Relaxed structures: Sn2AsTe

In Sn2AsTe, one As atom in 7 was replaced by Al, P or Ge. All runs used one cell of 28 atoms, in which the atoms and the lattice relaxed.

Sn2AsTe (R3m), relaxed in r2SCAN:
{"group": "R3m", "cell": {"a": 4.124, "c": 23.667}, "sites": [["As", "3a", 0, 0, 0.5859], ["Sn", "3a", 0, 0, 0.0017], ["Sn", "3a", 0, 0, 0.1924], ["Te", "3a", 0, 0, 0.4098]]}

Sn2AsTe (R3m), relaxed in HSE06:
{"group": "R3m", "cell": {"a": 4.105, "c": 23.315}, "sites": [["As", "3a", 0, 0, 0.414], ["Sn", "3a", 0, 0, 0.8094], ["Sn", "3a", 0, 0, 0.9985], ["Te", "3a", 0, 0, 0.5884]]}

Al substituting for As in Sn2AsTe (R3m), 1 in 7, relaxed in r2SCAN:
{"group": "R3", "cell": {"a": 10.977, "c": 22.916}, "sites": [["Al", "3a", 0, 0, 0.1323], ["As", "9b", 0.0413, 0.8067, 0.7934], ["As", "9b", 0.1445, 0.4309, 0.1278], ["Sn", "3a", 0, 0, 0.5248], ["Sn", "3a", 0, 0, 0.7118], ["Sn", "9b", 0.0462, 0.8098, 0.3799], ["Sn", "9b", 0.048, 0.8008, 0.1894], ["Sn", "9b", 0.14, 0.4305, 0.5239], ["Sn", "9b", 0.1465, 0.4344, 0.716], ["Te", "3a", 0, 0, 0.3027], ["Te", "9b", 0.0469, 0.8062, 0.9671], ["Te", "9b", 0.1367, 0.425, 0.3026]]}

Al substituting for As in Sn2AsTe (R3m), 1 in 7, relaxed in PBEsol:
{"group": "R3", "cell": {"a": 10.816, "c": 22.316}, "sites": [["Al", "3a", 0, 0, 0.8694], ["As", "9b", 0.0457, 0.236, 0.5416], ["As", "9b", 0.1415, 0.7113, 0.8762], ["Sn", "3a", 0, 0, 0.2853], ["Sn", "3a", 0, 0, 0.4706], ["Sn", "9b", 0.0446, 0.2357, 0.1381], ["Sn", "9b", 0.0465, 0.2339, 0.9479], ["Sn", "9b", 0.1357, 0.7152, 0.4713], ["Sn", "9b", 0.1436, 0.7125, 0.2847], ["Te", "3a", 0, 0, 0.7021], ["Te", "9b", 0.0459, 0.2418, 0.3692], ["Te", "9b", 0.1406, 0.7139, 0.7045]]}

Al substituting for As in Sn2AsTe (R3m), 1 in 7, relaxed in HSE06:
{"group": "R3", "cell": {"a": 10.93, "c": 22.704}, "sites": [["Al", "3a", 0, 0, 0.1341], ["As", "9b", 0.0412, 0.8064, 0.793], ["As", "9b", 0.1444, 0.4309, 0.1276], ["Sn", "3a", 0, 0, 0.5259], ["Sn", "3a", 0, 0, 0.7114], ["Sn", "9b", 0.0457, 0.81, 0.3799], ["Sn", "9b", 0.0481, 0.7992, 0.191], ["Sn", "9b", 0.14, 0.4309, 0.5248], ["Sn", "9b", 0.1459, 0.434, 0.7164], ["Te", "3a", 0, 0, 0.3013], ["Te", "9b", 0.0463, 0.8054, 0.9658], ["Te", "9b", 0.1358, 0.4239, 0.3014]]}

P substituting for As in Sn2AsTe (R3m), 1 in 7, relaxed in r2SCAN:
{"group": "R3", "cell": {"a": 10.888, "c": 23.596}, "sites": [["As", "9b", 0.0485, 0.2388, 0.538], ["As", "9b", 0.1441, 0.7168, 0.8713], ["P", "3a", 0, 0, 0.8737], ["Sn", "3a", 0, 0, 0.2872], ["Sn", "3a", 0, 0, 0.477], ["Sn", "9b", 0.0471, 0.2359, 0.9532], ["Sn", "9b", 0.0497, 0.2393, 0.1441], ["Sn", "9b", 0.1433, 0.7153, 0.2873], ["Sn", "9b", 0.1502, 0.7124, 0.4798], ["Te", "3a", 0, 0, 0.6962], ["Te", "9b", 0.0464, 0.2378, 0.3621], ["Te", "9b", 0.1428, 0.714, 0.6954]]}

P substituting for As in Sn2AsTe (R3m), 1 in 7, relaxed in PBEsol:
{"group": "R3", "cell": {"a": 10.786, "c": 22.376}, "sites": [["As", "9b", 0.0486, 0.2386, 0.5411], ["As", "9b", 0.1436, 0.7157, 0.8744], ["P", "3a", 0, 0, 0.8764], ["Sn", "3a", 0, 0, 0.2846], ["Sn", "3a", 0, 0, 0.47], ["Sn", "9b", 0.0464, 0.2338, 0.95], ["Sn", "9b", 0.0489, 0.2389, 0.1374], ["Sn", "9b", 0.1428, 0.7153, 0.2838], ["Sn", "9b", 0.1495, 0.7127, 0.4733], ["Te", "3a", 0, 0, 0.7023], ["Te", "9b", 0.047, 0.2387, 0.369], ["Te", "9b", 0.1421, 0.7143, 0.7026]]}

P substituting for As in Sn2AsTe (R3m), 1 in 7, relaxed in HSE06:
{"group": "R3", "cell": {"a": 10.835, "c": 23.257}, "sites": [["As", "9b", 0.0501, 0.8109, 0.7952], ["As", "9b", 0.143, 0.4278, 0.1286], ["P", "3a", 0, 0, 0.1259], ["Sn", "3a", 0, 0, 0.5249], ["Sn", "3a", 0, 0, 0.7128], ["Sn", "9b", 0.0455, 0.817, 0.1885], ["Sn", "9b", 0.0488, 0.8099, 0.3796], ["Sn", "9b", 0.1437, 0.4274, 0.5243], ["Sn", "9b", 0.1446, 0.4311, 0.7136], ["Te", "3a", 0, 0, 0.3023], ["Te", "9b", 0.0475, 0.8095, 0.9695], ["Te", "9b", 0.1419, 0.4287, 0.3028]]}

Ge substituting for As in Sn2AsTe (R3m), 1 in 7, relaxed in r2SCAN:
{"group": "R3", "cell": {"a": 10.942, "c": 23.116}, "sites": [["As", "9b", 0.0439, 0.8076, 0.7946], ["As", "9b", 0.1433, 0.4298, 0.1277], ["Ge", "3a", 0, 0, 0.1289], ["Sn", "3a", 0, 0, 0.5241], ["Sn", "3a", 0, 0, 0.7124], ["Sn", "9b", 0.0465, 0.8092, 0.38], ["Sn", "9b", 0.0485, 0.8072, 0.1889], ["Sn", "9b", 0.1411, 0.4294, 0.524], ["Sn", "9b", 0.1455, 0.4323, 0.7147], ["Te", "3a", 0, 0, 0.303], ["Te", "9b", 0.0477, 0.8085, 0.9685], ["Te", "9b", 0.1404, 0.4269, 0.3028]]}

Ge substituting for As in Sn2AsTe (R3m), 1 in 7, relaxed in PBEsol:
{"group": "R3", "cell": {"a": 10.804, "c": 22.345}, "sites": [["As", "9b", 0.0468, 0.2374, 0.5415], ["As", "9b", 0.1423, 0.7132, 0.8753], ["Ge", "3a", 0, 0, 0.873], ["Sn", "3a", 0, 0, 0.2846], ["Sn", "3a", 0, 0, 0.4706], ["Sn", "9b", 0.0466, 0.237, 0.1377], ["Sn", "9b", 0.0471, 0.2352, 0.9492], ["Sn", "9b", 0.1411, 0.7146, 0.4715], ["Sn", "9b", 0.1432, 0.7134, 0.2842], ["Te", "3a", 0, 0, 0.7023], ["Te", "9b", 0.0467, 0.2398, 0.3694], ["Te", "9b", 0.142, 0.7146, 0.7037]]}

Ge substituting for As in Sn2AsTe (R3m), 1 in 7, relaxed in HSE06:
{"group": "R3", "cell": {"a": 10.894, "c": 22.871}, "sites": [["As", "9b", 0.0437, 0.8075, 0.7942], ["As", "9b", 0.1433, 0.4299, 0.1274], ["Ge", "3a", 0, 0, 0.1299], ["Sn", "3a", 0, 0, 0.5255], ["Sn", "3a", 0, 0, 0.7123], ["Sn", "9b", 0.0459, 0.8092, 0.3801], ["Sn", "9b", 0.0486, 0.8059, 0.1904], ["Sn", "9b", 0.141, 0.4295, 0.5252], ["Sn", "9b", 0.1452, 0.4319, 0.715], ["Te", "3a", 0, 0, 0.3016], ["Te", "9b", 0.0475, 0.8083, 0.9671], ["Te", "9b", 0.1399, 0.4262, 0.3015]]}
